Relaxed structures from a DFT study of interstitial W in MoS2 (P63/mmc)

They can include metastable forms and reference structures, such as a clean host or a free molecule. Learned potentials proposed many of the starting structures, and made any amorphous part.

A periodic cell (Mo18S36W, charge +4), relaxed in r2SCAN+rVV10:
55
Lattice="9.5196 0 0 4.7598 8.2442 0 0 0 12.4361" pbc="T T T"
S 4.738 0.921 1.536
S 7.892 0.953 1.472
S 3.156 3.677 1.516
S 6.342 3.686 1.52
S 9.514 3.688 1.532
S 11.086 6.417 1.537
S 1.621 0.82 1.571
S 4.868 6.437 1.566
S 7.942 6.415 1.575
Mo 6.321 1.849 3.064
Mo 9.512 1.838 3.06
Mo 3.168 1.856 3.076
Mo 4.739 4.566 3.07
Mo 7.927 4.575 3.103
Mo 11.104 4.583 3.087
Mo 9.519 7.336 3.109
Mo 12.687 7.334 3.054
Mo 6.388 7.302 3.196
S 7.924 0.928 4.608
S 4.757 0.953 4.644
S 9.52 3.644 4.639
S 3.168 3.676 4.645
S 6.32 3.66 4.642
S 11.133 6.432 4.642
S 1.583 0.951 4.661
S 4.728 6.402 4.658
S 7.981 6.388 4.703
S 6.297 1.856 7.727
S 3.145 1.812 7.79
S 9.551 1.842 7.772
S 4.758 4.601 7.792
S 7.957 4.583 7.787
S 11.111 4.567 7.784
S 6.354 7.318 7.822
S 9.522 7.293 7.785
S 12.696 7.295 7.768
Mo 7.89 0.944 9.233
Mo 4.759 0.908 9.321
Mo 3.175 3.661 9.343
Mo 6.351 3.669 9.326
Mo 1.591 0.91 9.378
Mo 9.539 3.678 9.358
Mo 4.767 6.406 9.37
Mo 7.958 6.395 9.365
Mo 11.111 6.389 9.353
S 3.193 1.827 10.894
S 6.336 1.829 10.856
S 9.41 1.811 10.863
S 4.764 4.557 10.898
S 7.937 4.558 10.909
S 11.122 4.568 10.913
S 9.541 7.323 10.893
S 12.658 7.425 10.857
S 6.391 7.286 10.958
W 4.762 8.241 12.428

A periodic cell (Mo18S36W, charge +4, atomic moments summing to 3.7 μB), relaxed in r2SCAN+rVV10:
{"group": "P-1", "cell": {"a": 9.52, "b": 9.52, "c": 12.436, "alpha": 90.0, "beta": 90.0, "gamma": 120.0}, "sites": [["Mo", "2i", 0.051, 0.2756, 0.2468], ["Mo", "2i", 0.053, 0.9438, 0.2445], ["Mo", "2i", 0.0531, 0.6098, 0.2443], ["Mo", "2i", 0.2772, 0.3882, 0.7585], ["Mo", "2i", 0.2784, 0.0537, 0.7535], ["Mo", "2i", 0.2785, 0.7243, 0.7536], ["Mo", "2i", 0.3852, 0.2744, 0.2416], ["Mo", "2i", 0.3854, 0.6114, 0.2417], ["Mo", "2i", 0.3872, 0.9438, 0.2441], ["S", "2i", 0.0554, 0.2779, 0.8811], ["S", "2i", 0.0568, 0.9462, 0.6283], ["S", "2i", 0.0569, 0.2788, 0.6311], ["S", "2i", 0.057, 0.6115, 0.629], ["S", "2i", 0.0577, 0.6142, 0.879], ["S", "2i", 0.0581, 0.9441, 0.8789], ["S", "2i", 0.2731, 0.3864, 0.1198], ["S", "2i", 0.2753, 0.053, 0.1189], ["S", "2i", 0.2755, 0.7219, 0.1187], ["S", "2i", 0.2758, 0.0539, 0.3688], ["S", "2i", 0.2759, 0.7213, 0.3686], ["S", "2i", 0.279, 0.3892, 0.3682], ["S", "2i", 0.3882, 0.9445, 0.8792], ["S", "2i", 0.3888, 0.2755, 0.8803], ["S", "2i", 0.3889, 0.6137, 0.8802], ["S", "2i", 0.3914, 0.9459, 0.6292], ["S", "2i", 0.3916, 0.281, 0.6323], ["S", "2i", 0.3918, 0.611, 0.6328], ["W", "1h", 0.5, 0.5, 0.5]]}

A periodic cell (Mo18S36W, charge +2, atomic moments summing to 1.8 μB), relaxed in r2SCAN+rVV10:
55
Lattice="9.5196 0 0 4.7598 8.2442 0 0 0 12.4361" pbc="T T T"
S 4.753 0.916 1.584
S 7.959 0.924 1.629
S 3.163 3.674 1.575
S 6.35 3.678 1.575
S 9.52 3.664 1.604
S 7.928 6.419 1.617
S 11.111 6.422 1.604
S 4.805 6.466 1.645
S 1.555 0.865 1.65
Mo 3.176 1.846 3.126
Mo 6.322 1.846 3.13
Mo 4.749 4.566 3.126
Mo 11.104 4.583 3.149
Mo 9.513 1.857 3.202
Mo 7.934 4.58 3.156
Mo 6.379 7.305 3.246
Mo 9.519 7.33 3.156
Mo 12.677 7.325 3.189
S 1.611 0.943 4.733
S 4.758 0.938 4.692
S 7.903 0.935 4.717
S 3.182 3.665 4.691
S 6.328 3.663 4.691
S 9.523 3.686 4.725
S 4.746 6.384 4.73
S 7.974 6.394 4.745
S 11.1 6.411 4.72
S 3.18 1.833 7.709
S 6.305 1.851 7.684
S 9.533 1.86 7.7
S 4.755 4.558 7.705
S 7.951 4.582 7.739
S 11.096 4.579 7.738
S 6.376 7.309 7.713
S 9.521 7.306 7.737
S 12.668 7.301 7.697
Mo 1.602 0.92 9.24
Mo 7.9 0.94 9.183
Mo 4.767 6.387 9.227
Mo 4.76 0.915 9.274
Mo 3.175 3.662 9.281
Mo 6.345 3.664 9.274
Mo 9.529 3.677 9.304
Mo 7.957 6.398 9.3
Mo 11.103 6.398 9.303
S 3.167 1.822 10.825
S 6.351 1.825 10.812
S 9.475 1.777 10.784
S 4.759 4.58 10.825
S 6.32 7.321 10.801
S 9.526 7.328 10.846
S 12.724 7.381 10.778
S 7.928 4.566 10.854
S 11.116 4.57 10.855
W 14.276 8.242 12.433

A periodic cell (Mo18S36W, charge +2, atomic moments summing to 3.6 μB), relaxed in r2SCAN+rVV10:
55
Lattice="9.5196 0 0 4.7598 8.2442 0 0 0 12.4361" pbc="T T T"
S 1.602 0.93 1.608
S 4.755 0.923 1.601
S 7.938 0.923 1.615
S 3.17 3.662 1.596
S 6.349 3.668 1.584
S 9.522 3.672 1.599
S 4.763 6.426 1.622
S 7.938 6.418 1.601
S 11.1 6.415 1.604
Mo 6.329 1.841 3.15
Mo 4.755 4.56 3.142
Mo 7.927 4.58 3.148
Mo 3.187 1.843 3.168
Mo 9.522 1.849 3.176
Mo 11.105 4.58 3.155
Mo 6.363 7.326 3.178
Mo 9.517 7.332 3.157
Mo 12.674 7.322 3.179
S 1.598 0.927 4.718
S 4.767 0.928 4.714
S 7.923 0.927 4.712
S 3.182 3.672 4.712
S 6.336 3.663 4.702
S 9.518 3.676 4.712
S 4.761 6.401 4.708
S 7.94 6.409 4.716
S 11.099 6.411 4.719
S 3.18 1.833 7.71
S 6.339 1.836 7.714
S 9.518 1.843 7.722
S 4.761 4.568 7.718
S 7.943 4.581 7.727
S 11.096 4.573 7.718
S 6.356 7.317 7.718
S 9.512 7.316 7.715
S 12.681 7.318 7.711
Mo 1.605 0.922 9.25
Mo 4.762 0.912 9.272
Mo 7.916 0.918 9.252
Mo 3.173 3.664 9.274
Mo 6.352 3.665 9.281
Mo 9.523 3.684 9.288
Mo 4.757 6.396 9.254
Mo 7.95 6.403 9.28
Mo 11.092 6.401 9.261
S 3.179 1.83 10.825
S 6.34 1.827 10.829
S 9.516 1.818 10.807
S 4.757 4.572 10.83
S 7.929 4.576 10.845
S 11.109 4.582 10.833
S 6.341 7.322 10.815
S 9.523 7.321 10.828
S 12.677 7.314 10.822
W -0.001 -0.001 12.432

A periodic cell (Mo18S36W, atomic moments summing to 1.6 μB), relaxed in r2SCAN+rVV10:
55
Lattice="9.5196 0 0 4.7598 8.2442 0 0 0 12.4361" pbc="T T T"
W 3.164 1.825 0.422
S 6.34 3.663 1.65
S 11.107 6.411 1.642
S 1.551 0.899 1.674
S 4.775 0.919 1.679
S 7.935 0.93 1.652
S 3.18 3.677 1.671
S 9.536 3.664 1.658
S 4.769 6.408 1.65
S 7.939 6.425 1.656
Mo 6.355 1.836 3.216
Mo 9.5 1.834 3.227
Mo 4.766 4.584 3.215
Mo 7.931 4.576 3.191
Mo 11.093 4.595 3.227
Mo 6.338 7.306 3.225
Mo 9.527 7.304 3.225
Mo 12.689 7.325 3.193
Mo 3.169 1.822 3.342
S 1.552 0.895 4.798
S 4.793 0.895 4.792
S 7.926 0.901 4.768
S 3.172 3.697 4.791
S 6.364 3.674 4.765
S 9.505 3.673 4.768
S 4.743 6.414 4.767
S 7.935 6.397 4.765
S 11.126 6.423 4.77
S 3.173 1.833 7.629
S 6.38 1.847 7.654
S 9.493 1.843 7.661
S 4.792 4.598 7.657
S 7.934 4.58 7.689
S 11.074 4.597 7.657
S 6.34 7.299 7.658
S 9.522 7.292 7.653
S 12.692 7.328 7.688
Mo 1.559 0.899 9.166
Mo 4.801 0.894 9.154
Mo 7.935 0.923 9.236
Mo 3.175 3.712 9.157
Mo 6.349 3.664 9.234
Mo 9.524 3.664 9.236
Mo 4.766 6.412 9.235
Mo 7.934 6.42 9.234
Mo 11.103 6.411 9.232
S 3.184 1.837 10.617
S 6.323 1.817 10.774
S 9.538 1.819 10.779
S 4.739 4.568 10.775
S 7.932 4.581 10.794
S 11.124 4.57 10.776
S 6.344 7.348 10.777
S 9.52 7.348 10.774
S 12.689 7.326 10.794

A periodic cell (Mo18S36W, atomic moments summing to 3.3 μB), relaxed in r2SCAN+rVV10:
55
Lattice="9.5196 0 0 4.7598 8.2442 0 0 0 12.4361" pbc="T T T"
W 3.185 1.847 0.432
S 1.484 0.863 1.608
S 4.844 0.901 1.632
S 3.2 3.738 1.642
S 7.924 0.93 1.678
S 6.349 3.667 1.663
S 9.525 3.667 1.659
S 4.763 6.396 1.671
S 7.937 6.413 1.655
S 11.108 6.408 1.657
Mo 9.505 1.844 3.237
Mo 6.353 1.859 3.248
Mo 4.79 4.574 3.248
Mo 7.933 4.578 3.208
Mo 11.082 4.584 3.236
Mo 6.346 7.306 3.229
Mo 9.516 7.302 3.229
Mo 12.686 7.32 3.207
Mo 3.158 1.82 3.26
S 1.578 0.908 4.775
S 4.755 0.908 4.772
S 7.931 0.903 4.78
S 3.169 3.662 4.773
S 6.371 3.677 4.794
S 9.507 3.667 4.781
S 4.752 6.419 4.78
S 7.93 6.403 4.773
S 11.111 6.416 4.773
S 3.175 1.833 7.633
S 6.339 7.292 7.649
S 6.374 1.848 7.656
S 9.486 1.847 7.651
S 4.784 4.594 7.66
S 7.937 4.583 7.69
S 11.087 4.596 7.661
S 9.527 7.298 7.656
S 12.692 7.328 7.687
Mo 1.546 0.892 9.15
Mo 4.8 0.897 9.166
Mo 7.934 0.924 9.233
Mo 3.177 3.704 9.172
Mo 6.35 3.667 9.235
Mo 9.528 3.665 9.234
Mo 4.766 6.411 9.233
Mo 7.936 6.423 9.231
Mo 11.107 6.413 9.234
S 3.154 1.809 10.61
S 6.329 1.824 10.776
S 9.538 1.817 10.772
S 4.747 4.571 10.779
S 7.937 4.584 10.793
S 11.122 4.573 10.782
S 6.343 7.35 10.771
S 9.523 7.345 10.777
S 12.694 7.329 10.795

A periodic cell (Mo18S36W, charge -2, atomic moments summing to 1.7 μB), relaxed in r2SCAN+rVV10:
55
Lattice="9.5196 0 0 4.7598 8.2442 0 0 0 12.4361" pbc="T T T"
W 3.125 1.785 0.442
S 1.443 0.851 1.585
S 4.826 0.93 1.614
S 3.205 3.683 1.616
S 11.117 6.411 1.647
S 7.92 0.936 1.673
S 6.352 3.667 1.653
S 9.535 3.662 1.659
S 4.759 6.391 1.662
S 7.938 6.427 1.655
Mo 9.494 1.835 3.242
Mo 6.356 1.86 3.246
Mo 4.782 4.572 3.236
Mo 7.939 4.583 3.201
Mo 11.101 4.587 3.227
Mo 6.329 7.309 3.226
Mo 9.53 7.316 3.22
Mo 12.687 7.323 3.203
Mo 3.172 1.819 3.289
S 1.576 0.909 4.776
S 4.772 0.906 4.775
S 7.928 0.902 4.787
S 3.173 3.672 4.772
S 6.377 3.686 4.787
S 9.514 3.677 4.771
S 4.749 6.416 4.777
S 7.94 6.413 4.759
S 11.118 6.42 4.768
S 3.175 1.836 7.636
S 9.491 1.847 7.659
S 6.382 1.853 7.654
S 4.797 4.596 7.66
S 7.938 4.581 7.697
S 11.072 4.595 7.662
S 6.341 7.296 7.655
S 9.521 7.291 7.655
S 12.691 7.327 7.691
Mo 1.557 0.899 9.159
Mo 4.801 0.894 9.153
Mo 7.934 0.925 9.237
Mo 3.176 3.712 9.159
Mo 6.352 3.664 9.239
Mo 9.528 3.66 9.242
Mo 4.769 6.412 9.236
Mo 7.932 6.426 9.238
Mo 11.099 6.41 9.232
S 3.183 1.834 10.675
S 6.318 1.816 10.779
S 9.547 1.812 10.785
S 4.738 4.566 10.778
S 7.934 4.584 10.8
S 11.13 4.569 10.783
S 12.688 7.326 10.795
S 6.344 7.362 10.783
S 9.519 7.356 10.779

A periodic cell (Mo18S36W, charge -4), relaxed in r2SCAN+rVV10:
55
Lattice="9.5196 0 0 4.7598 8.2442 0 0 0 12.4361" pbc="T T T"
W 3.151 1.816 0.459
S 1.469 0.854 1.528
S 4.852 0.885 1.549
S 6.349 3.666 1.645
S 3.193 3.751 1.55
S 7.931 0.949 1.684
S 9.534 3.662 1.654
S 4.779 6.4 1.68
S 7.94 6.424 1.657
S 11.106 6.408 1.682
Mo 3.169 1.826 3.234
Mo 6.343 1.868 3.25
Mo 4.787 4.563 3.245
Mo 7.935 4.579 3.21
Mo 12.689 7.324 3.207
Mo 9.501 1.86 3.259
Mo 11.081 4.573 3.252
Mo 6.359 7.294 3.258
Mo 9.503 7.298 3.256
S 1.596 0.92 4.76
S 4.745 0.916 4.762
S 7.92 0.898 4.785
S 3.172 3.651 4.76
S 6.368 3.678 4.793
S 9.502 3.675 4.788
S 4.741 6.412 4.784
S 7.933 6.394 4.786
S 11.127 6.42 4.781
S 3.175 1.834 7.634
S 6.34 7.293 7.645
S 9.484 1.849 7.653
S 6.383 1.857 7.652
S 4.802 4.594 7.66
S 7.941 4.583 7.701
S 11.069 4.594 7.66
S 9.523 7.287 7.652
S 12.69 7.327 7.69
Mo 1.55 0.892 9.148
Mo 4.801 0.888 9.146
Mo 7.931 0.924 9.236
Mo 3.174 3.712 9.152
Mo 6.358 3.667 9.242
Mo 9.532 3.656 9.245
Mo 4.771 6.414 9.234
Mo 7.931 6.432 9.237
Mo 11.097 6.408 9.229
S 3.169 1.826 10.709
S 6.31 1.818 10.78
S 9.555 1.806 10.789
S 4.736 4.564 10.777
S 7.94 4.589 10.803
S 11.136 4.562 10.786
S 12.689 7.326 10.8
S 6.345 7.371 10.786
S 9.518 7.362 10.781

A periodic cell (Mo18S36W, charge +6), relaxed in r2SCAN+rVV10:
55
Lattice="9.5196 0 0 4.7598 8.2442 0 0 0 12.4361" pbc="T T T"
W 9.428 0.018 0.007
S 4.82 6.338 1.439
S 1.632 0.865 1.467
S 4.749 0.881 1.498
S 7.85 0.958 1.451
S 3.171 3.627 1.493
S 6.352 3.641 1.476
S 9.524 3.659 1.497
S 7.957 6.368 1.505
S 11.079 6.366 1.496
Mo 3.179 1.801 3.042
Mo 6.322 1.811 3.035
Mo 9.519 1.805 3.01
Mo 4.762 4.525 3.029
Mo 12.695 7.291 2.98
Mo 7.922 4.537 3.054
Mo 11.108 4.541 3.051
Mo 6.373 7.274 3.052
Mo 9.515 7.298 3.06
S 1.579 0.884 4.589
S 4.763 0.9 4.614
S 7.941 0.875 4.566
S 3.189 3.634 4.606
S 6.334 3.627 4.613
S 9.523 3.607 4.596
S 4.751 6.385 4.575
S 7.934 6.377 4.624
S 11.143 6.398 4.589
S 3.159 1.816 7.81
S 6.379 1.814 7.835
S 4.768 4.581 7.808
S 7.945 4.585 7.819
S 11.086 4.58 7.808
S 6.344 7.326 7.832
S 9.512 7.305 7.813
S 12.701 7.335 7.847
S 9.509 1.821 7.854
Mo 1.6 0.921 9.391
Mo 4.762 0.909 9.367
Mo 7.935 0.919 9.439
Mo 3.169 3.667 9.355
Mo 6.36 3.669 9.374
Mo 9.524 3.684 9.396
Mo 4.768 6.384 9.38
Mo 7.945 6.408 9.39
Mo 11.098 6.404 9.38
S 3.186 1.839 10.914
S 6.312 1.841 10.929
S 4.754 4.55 10.919
S 7.926 4.583 10.947
S 11.114 4.579 10.927
S 9.52 7.326 10.926
S 9.541 1.897 10.99
S 6.361 7.303 10.966
S 12.656 7.256 10.96

A periodic cell (Mo18S36W, charge +6, atomic moments summing to 1.8 μB), relaxed in r2SCAN+rVV10:
55
Lattice="9.5196 0 0 4.7598 8.2442 0 0 0 12.4361" pbc="T T T"
W 3.182 1.841 0.412
S 1.554 0.896 1.712
S 4.804 0.887 1.715
S 7.934 0.92 1.694
S 3.169 3.716 1.719
S 6.36 3.671 1.681
S 9.508 3.671 1.674
S 4.765 6.41 1.693
S 7.934 6.398 1.675
S 11.101 6.41 1.679
Mo 6.355 1.855 3.247
Mo 9.506 1.856 3.246
Mo 4.786 4.575 3.246
Mo 7.93 4.575 3.231
Mo 11.065 4.579 3.248
Mo 6.361 7.3 3.248
Mo 12.684 7.32 3.243
Mo 3.17 1.827 3.321
Mo 9.498 7.292 3.25
S 1.572 0.908 4.809
S 4.779 0.905 4.807
S 7.935 0.918 4.792
S 3.171 3.685 4.806
S 6.36 3.672 4.806
S 9.51 3.67 4.809
S 4.762 6.412 4.793
S 7.933 6.4 4.811
S 11.101 6.41 4.797
S 3.172 1.829 7.638
S 6.367 1.834 7.639
S 9.491 1.833 7.64
S 4.773 4.598 7.639
S 11.089 4.6 7.641
S 6.333 7.303 7.64
S 9.527 7.304 7.643
S 7.931 4.58 7.668
S 12.687 7.324 7.666
Mo 1.545 0.893 9.137
Mo 4.815 0.895 9.14
Mo 3.179 3.723 9.136
Mo 7.937 0.916 9.198
Mo 6.345 3.666 9.191
Mo 9.534 3.666 9.19
Mo 4.761 6.418 9.2
Mo 7.938 6.424 9.19
Mo 11.113 6.417 9.206
S 3.172 1.833 10.548
S 6.347 1.827 10.742
S 9.523 1.826 10.737
S 4.754 4.577 10.745
S 7.934 4.579 10.742
S 6.343 7.331 10.742
S 11.11 4.574 10.751
S 9.52 7.327 10.751
S 12.691 7.325 10.764

A periodic cell (Mo18S36W, charge -3, atomic moments summing to 0.8 μB), relaxed in r2SCAN+rVV10:
55
Lattice="9.5196 0 0 4.7598 8.2442 0 0 0 12.4361" pbc="T T T"
W 3.157 1.819 0.45
S 1.464 0.881 1.538
S 4.859 0.903 1.56
S 3.192 3.709 1.61
S 7.931 0.94 1.672
S 6.345 3.666 1.655
S 9.537 3.667 1.66
S 4.776 6.409 1.674
S 7.939 6.423 1.657
S 11.105 6.413 1.671
Mo 6.349 1.847 3.237
Mo 9.498 1.843 3.241
Mo 4.779 4.577 3.236
Mo 7.935 4.575 3.207
Mo 11.089 4.584 3.244
Mo 12.689 7.326 3.203
Mo 3.166 1.819 3.263
Mo 6.356 7.302 3.254
Mo 9.508 7.305 3.251
S 1.582 0.912 4.768
S 4.755 0.911 4.768
S 7.923 0.9 4.784
S 3.173 3.662 4.766
S 6.366 3.671 4.782
S 9.505 3.67 4.778
S 4.746 6.417 4.778
S 7.933 6.393 4.779
S 11.12 6.424 4.778
S 3.175 1.835 7.636
S 9.487 1.848 7.656
S 6.381 1.854 7.653
S 4.802 4.594 7.659
S 7.941 4.581 7.699
S 11.069 4.596 7.661
S 6.341 7.295 7.651
S 9.521 7.29 7.654
S 12.691 7.328 7.69
Mo 1.552 0.896 9.154
Mo 4.801 0.892 9.151
Mo 7.932 0.926 9.236
Mo 3.174 3.714 9.154
Mo 6.356 3.663 9.241
Mo 9.529 3.656 9.245
Mo 4.77 6.411 9.235
Mo 7.932 6.428 9.238
Mo 11.098 6.41 9.23
S 3.17 1.83 10.691
S 6.314 1.816 10.782
S 9.55 1.806 10.789
S 4.738 4.562 10.778
S 7.937 4.585 10.802
S 11.133 4.567 10.784
S 12.69 7.326 10.797
S 6.343 7.363 10.781
S 9.52 7.359 10.779

A periodic cell (Mo18S36W, charge -1, atomic moments summing to 0.8 μB), relaxed in r2SCAN+rVV10:
55
Lattice="9.5196 0 0 4.7598 8.2442 0 0 0 12.4361" pbc="T T T"
W 3.124 1.784 0.434
S 1.496 0.88 1.636
S 4.788 0.945 1.65
S 3.202 3.655 1.643
S 6.346 3.664 1.648
S 11.114 6.412 1.637
S 7.926 0.932 1.66
S 9.542 3.66 1.659
S 4.761 6.397 1.651
S 7.939 6.435 1.656
Mo 6.358 1.847 3.228
Mo 9.492 1.826 3.234
Mo 4.772 4.578 3.22
Mo 7.936 4.581 3.187
Mo 11.104 4.594 3.22
Mo 6.322 7.312 3.221
Mo 9.537 7.316 3.215
Mo 12.687 7.323 3.198
Mo 3.17 1.816 3.337
S 1.554 0.897 4.792
S 4.794 0.898 4.785
S 7.924 0.9 4.779
S 3.174 3.692 4.781
S 6.375 3.684 4.77
S 9.514 3.68 4.762
S 4.744 6.413 4.769
S 7.941 6.409 4.753
S 11.124 6.421 4.766
S 3.176 1.836 7.634
S 6.38 1.849 7.654
S 9.493 1.847 7.661
S 4.795 4.596 7.659
S 7.936 4.58 7.695
S 11.072 4.595 7.661
S 6.342 7.298 7.658
S 9.521 7.291 7.656
S 12.692 7.327 7.691
Mo 1.56 0.901 9.163
Mo 4.802 0.895 9.156
Mo 7.935 0.925 9.237
Mo 3.177 3.713 9.162
Mo 6.349 3.662 9.239
Mo 9.526 3.661 9.241
Mo 4.769 6.411 9.236
Mo 7.933 6.424 9.238
Mo 11.1 6.41 9.232
S 3.189 1.84 10.652
S 6.321 1.816 10.779
S 9.544 1.815 10.784
S 4.739 4.567 10.779
S 7.931 4.582 10.799
S 11.126 4.571 10.782
S 12.688 7.326 10.793
S 6.343 7.357 10.781
S 9.521 7.352 10.778

A periodic cell (Mo18S36W, charge -1, atomic moments summing to 2.5 μB), relaxed in r2SCAN+rVV10:
55
Lattice="9.5196 0 0 4.7598 8.2442 0 0 0 12.4361" pbc="T T T"
W 3.173 1.832 0.424
S 1.514 0.877 1.635
S 4.819 0.898 1.642
S 3.183 3.715 1.643
S 7.929 0.93 1.662
S 6.348 3.666 1.659
S 9.528 3.666 1.661
S 4.763 6.403 1.659
S 7.936 6.416 1.659
S 11.111 6.412 1.65
Mo 6.355 1.844 3.235
Mo 9.499 1.838 3.234
Mo 4.773 4.58 3.232
Mo 7.934 4.578 3.207
Mo 11.093 4.593 3.231
Mo 6.339 7.302 3.231
Mo 9.524 7.305 3.228
Mo 12.688 7.325 3.2
Mo 3.167 1.822 3.295
S 1.571 0.905 4.783
S 4.769 0.905 4.781
S 7.928 0.902 4.779
S 3.171 3.674 4.781
S 6.366 3.676 4.782
S 9.508 3.669 4.776
S 4.746 6.416 4.777
S 7.932 6.403 4.771
S 11.12 6.421 4.775
S 3.174 1.833 7.629
S 6.38 1.85 7.654
S 9.49 1.845 7.657
S 4.794 4.596 7.658
S 7.936 4.58 7.69
S 11.075 4.596 7.657
S 6.34 7.295 7.653
S 9.523 7.292 7.652
S 12.692 7.328 7.689
Mo 1.557 0.897 9.156
Mo 4.797 0.894 9.152
Mo 7.934 0.923 9.235
Mo 3.174 3.708 9.156
Mo 6.352 3.666 9.235
Mo 9.526 3.663 9.236
Mo 4.767 6.413 9.235
Mo 7.934 6.421 9.233
Mo 11.103 6.411 9.231
S 3.169 1.827 10.643
S 6.319 1.818 10.775
S 9.543 1.815 10.777
S 4.738 4.566 10.774
S 7.935 4.583 10.794
S 11.128 4.569 10.777
S 12.691 7.327 10.794
S 6.345 7.355 10.777
S 9.519 7.353 10.774

A periodic cell (Mo18S36W, charge +1, atomic moments summing to 0.9 μB), relaxed in r2SCAN+rVV10:
55
Lattice="9.5196 0 0 4.7598 8.2442 0 0 0 12.4361" pbc="T T T"
S 4.755 0.912 1.575
S 7.998 0.92 1.644
S 3.163 3.668 1.574
S 6.354 3.674 1.575
S 9.518 3.654 1.612
S 7.92 6.423 1.615
S 11.119 6.426 1.605
S 4.791 6.476 1.646
S 1.509 0.874 1.666
Mo 3.18 1.837 3.126
Mo 6.327 1.836 3.124
Mo 4.75 4.567 3.124
Mo 11.101 4.584 3.15
Mo 9.515 1.874 3.247
Mo 7.938 4.585 3.157
Mo 9.518 7.329 3.151
Mo 12.67 7.318 3.205
Mo 6.376 7.307 3.251
S 1.623 0.94 4.748
S 4.762 0.934 4.689
S 7.897 0.932 4.733
S 3.185 3.662 4.686
S 6.331 3.659 4.684
S 9.525 3.711 4.741
S 4.75 6.378 4.734
S 7.975 6.396 4.745
S 11.09 6.407 4.726
S 3.189 1.837 7.704
S 6.304 1.848 7.684
S 9.529 1.866 7.696
S 4.754 4.533 7.688
S 7.948 4.585 7.745
S 11.094 4.582 7.743
S 6.382 7.312 7.696
S 9.517 7.311 7.741
S 12.656 7.304 7.682
Mo 1.609 0.926 9.225
Mo 7.903 0.937 9.178
Mo 4.764 6.37 9.182
Mo 4.761 0.915 9.278
Mo 3.177 3.66 9.28
Mo 6.341 3.659 9.272
Mo 9.528 3.677 9.306
Mo 7.951 6.408 9.305
Mo 11.098 6.407 9.304
S 3.16 1.819 10.824
S 6.359 1.821 10.814
S 9.488 1.769 10.783
S 4.761 4.59 10.817
S 6.281 7.324 10.786
S 12.77 7.37 10.763
S 7.925 4.57 10.854
S 11.116 4.576 10.856
S 9.524 7.332 10.854
W 9.518 -0.001 12.433

A periodic cell (Mo18S36W, charge +1, atomic moments summing to 2.7 μB), relaxed in r2SCAN+rVV10:
55
Lattice="9.5196 0 0 4.7598 8.2442 0 0 0 12.4361" pbc="T T T"
S 1.569 0.866 1.636
S 4.759 0.925 1.601
S 7.933 0.933 1.604
S 3.167 3.669 1.582
S 6.348 3.67 1.59
S 9.52 3.665 1.597
S 7.936 6.418 1.615
S 11.107 6.42 1.599
S 4.807 6.468 1.639
Mo 3.172 1.845 3.143
Mo 4.746 4.568 3.135
Mo 11.106 4.581 3.145
Mo 6.325 1.842 3.17
Mo 9.508 1.849 3.185
Mo 7.935 4.582 3.156
Mo 6.386 7.304 3.24
Mo 9.518 7.33 3.16
Mo 12.677 7.334 3.178
S 1.599 0.937 4.73
S 4.75 0.934 4.71
S 7.917 0.928 4.724
S 3.176 3.668 4.698
S 6.331 3.673 4.704
S 9.525 3.677 4.714
S 4.745 6.394 4.724
S 7.974 6.392 4.746
S 11.105 6.412 4.714
S 3.174 1.832 7.715
S 9.533 1.85 7.706
S 6.305 1.852 7.684
S 4.754 4.567 7.716
S 7.948 4.571 7.726
S 11.102 4.576 7.731
S 6.361 7.316 7.705
S 9.529 7.31 7.72
S 12.68 7.307 7.699
Mo 7.893 0.94 9.19
Mo 4.771 6.396 9.245
Mo 1.602 0.91 9.252
Mo 4.761 0.914 9.27
Mo 3.173 3.663 9.284
Mo 6.343 3.662 9.274
Mo 9.533 3.676 9.294
Mo 7.954 6.402 9.259
Mo 11.107 6.399 9.287
S 3.172 1.824 10.83
S 6.343 1.826 10.814
S 9.472 1.776 10.791
S 4.759 4.58 10.833
S 7.931 4.574 10.839
S 11.112 4.575 10.847
S 6.346 7.312 10.825
S 9.52 7.319 10.828
S 12.709 7.378 10.794
W -0.001 0 12.433

A periodic cell (Mo18S36W, charge +3, atomic moments summing to 2.8 μB), relaxed in r2SCAN+rVV10:
{"group": "P-1", "cell": {"a": 9.52, "b": 9.52, "c": 12.436, "alpha": 90.0, "beta": 90.0, "gamma": 120.0}, "sites": [["Mo", "2i", 0.053, 0.2765, 0.2482], ["Mo", "2i", 0.0555, 0.9449, 0.2465], ["Mo", "2i", 0.0556, 0.6111, 0.2463], ["Mo", "2i", 0.275, 0.3871, 0.7565], ["Mo", "2i", 0.2761, 0.0527, 0.7518], ["Mo", "2i", 0.2763, 0.7231, 0.7519], ["Mo", "2i", 0.3875, 0.2755, 0.2434], ["Mo", "2i", 0.3879, 0.6126, 0.2434], ["Mo", "2i", 0.3894, 0.9449, 0.2462], ["S", "2i", 0.0533, 0.2767, 0.8796], ["S", "2i", 0.0544, 0.9448, 0.6266], ["S", "2i", 0.0545, 0.2775, 0.6291], ["S", "2i", 0.0546, 0.6103, 0.6274], ["S", "2i", 0.0556, 0.6128, 0.8778], ["S", "2i", 0.056, 0.9434, 0.8777], ["S", "2i", 0.2752, 0.3875, 0.1208], ["S", "2i", 0.2773, 0.0539, 0.1202], ["S", "2i", 0.2775, 0.7232, 0.1201], ["S", "2i", 0.2783, 0.0554, 0.3708], ["S", "2i", 0.2784, 0.7225, 0.3706], ["S", "2i", 0.2803, 0.39, 0.369], ["S", "2i", 0.3864, 0.9436, 0.8778], ["S", "2i", 0.3867, 0.2745, 0.8791], ["S", "2i", 0.3868, 0.6124, 0.879], ["S", "2i", 0.3888, 0.9445, 0.6275], ["S", "2i", 0.3892, 0.2795, 0.6308], ["S", "2i", 0.3894, 0.61, 0.6312], ["W", "1h", 0.5, 0.5, 0.5]]}
